Crystal record: Rb2SiSe3 (P-1)

Rb2SiSe3 was built from Tl2SiSe3 (P-1) by replacing Tl by Rb.

Our DFT code relaxed the cell in r2SCAN, with our DFT code's soft PAW datasets, plane waves to 500 eV, Gaussian smearing of 0.02 eV. That geometry also served for the hybrid HSE06 (VASP) and the hybrid DD-r2SCANH (our DFT code). A copy was also relaxed with PBEsol (our DFT code).

Computing times, on virtual CPUs of a shared Intel Xeon server
Method | k-points | One run
r2SCAN (our DFT code) | 4×4×3 | 3.3 min on 2 CPUs
PBEsol (our DFT code) | 4×4×3 | 2 min on 2 CPUs
HSE06 (VASP) | 2×3×2 | not given
DD-r2SCANH (our DFT code) | 2×3×2 | 3.7 min on 2 CPUs
One run is the wall time to compute the 12-atom cell from scratch, at fixed geometry with those k-points, plus any analysis of its bands, orbitals and charges, which differs between methods. One run of DD-r2SCANH (our DFT code) leaves out the run for its permittivity.

DD-r2SCANH is a dielectric-dependent global hybrid on r2SCAN, whose share of exact exchange is 1/ε∞. By the cell's electronic permittivity in r2SCAN, 1/ε∞ is 27.7%.

The crystal is triclinic (P-1). Its primitive cell in extended XYZ format, in Å:
12
Lattice="-7.847 0.1428 0.241 3.2349 -6.3799 -0.1195 -0.2273 3.603 8.2312" pbc="T T T"
Si -3.334 0.289 1.583
Si -1.506 -2.923 6.77
Se 1.907 -5.174 1.76
Se -6.747 2.54 6.593
Se -0.383 -2.333 4.947
Se -4.457 -0.301 3.406
Se -1.407 -4.733 0.06
Se -3.432 2.099 8.293
Rb 0.659 -1.775 1.486
Rb -5.498 -0.859 6.866
Rb -1.813 0.94 5.259
Rb -3.027 -3.574 3.094

Si has 4 Se at 2.22 to 2.35 Å.

Property | Method and value
Band gap (eV) | r2SCAN gives 2.42, HSE06 gives 2.99, PBEsol gives 1.97, DD-r2SCANH gives 4.05
Formation energy (eV/atom) | r2SCAN gives −1.155, PBEsol gives −0.969
Volume per atom (Å³) | r2SCAN gives 33.95, PBEsol gives 32.94
Mean static permittivity | r2SCAN gives 7.4, PBEsol gives 8.3
Bulk modulus (GPa) | PBEsol gives 14
Harmonic-mean electron mass (m_e) | r2SCAN gives 0.891, PBEsol gives 0.903

In r2SCAN the gap is indirect; the valence edge is mainly Se p.

At 0 K, r2SCAN finds no imaginary vibration at the zone centre. The machine-learned potential MACE-MPA-0 relaxes the crystal into a higher symmetry, or very nearly so.